Crystal record: Hf4Si3Ge (Pmm2)

Hf4Si3Ge was derived from PtSi (Pnma) by replacing 25% of the Si by Ge in an ordered pattern, then replacing Pt by Hf.

Method
The geometry is from r2SCAN (our DFT code, 500 eV cutoff) under symmetry constraints. Values from the hybrid HSE06 (our DFT code), PBEsol (our DFT code) and MS-B86bl (VASP) follow a separate relaxation.

Computing times, on virtual CPUs of a shared AMD EPYC server
Method | k-points | One run
r2SCAN (our DFT code) | 7×10×6 | 4 min on 1 CPU
PBEsol (our DFT code) | 7×10×6 | 2.7 min on 1 CPU
r2SCAN+SOC (our DFT code) | 7×10×6 | 3.9 min on 6 CPUs
MS-B86bl (VASP) | 7×10×6 | not given
HSE06 (our DFT code) | 6×8×5 | 3.5 min on 8 CPUs
One run is the wall time to compute the 8-atom cell from scratch, at fixed geometry with those k-points, plus any analysis of its bands, orbitals and charges, which differs between methods.

HSE06 tends to make a metal's bands too wide and its moments too large, so a GGA is often nearer to measurement. MS-B86bl is a meta-GGA “made simple”, meant for molecules on metals. The density of states is a broadened average over interpolated bands, and can be 20% or more from the value at the Fermi level itself.

Structure
The crystal is orthorhombic (Pmm2). Its primitive cell in fractional coordinates:
a, b, c = 6.606, 3.763, 6.506 Å; α, β, γ = 90°, 90°, 90°
Ge 0.75 0.25 0.4162
Si 0.25 0.75 0.5838
Si 0.75 0.75 0.9167
Si 0.25 0.25 0.0834
Hf 0.4991 0.25 0.7516
Hf 0.4978 0.75 0.2483
Hf 0.0022 0.75 0.2483
Hf 0.0009 0.25 0.7517

Properties
Formation energy (eV/atom): r2SCAN gives −0.509, HSE06 gives −0.509, PBEsol gives −0.479, MS-B86bl gives −0.404
Volume per atom (Å³): r2SCAN gives 20.22, HSE06 gives 20.24, PBEsol gives 19.66, MS-B86bl gives 20.07
Bulk modulus (GPa): PBEsol gives 120
Density of states at E_F (states/eV per atom): r2SCAN gives 0.33, HSE06 gives 0.26, PBEsol gives 0.35, MS-B86bl gives 0.33
Highest phonon at Γ (cm⁻¹): r2SCAN gives 360, PBEsol gives 361

It has no band gap in r2SCAN, and the states at the Fermi level are mainly Hf d. It has none in HSE06 either. The machine-learned potential SevenNet-0 has no result, as it relaxes the crystal to another structure.

Stability
At 0 K, r2SCAN finds no imaginary vibration at the zone centre.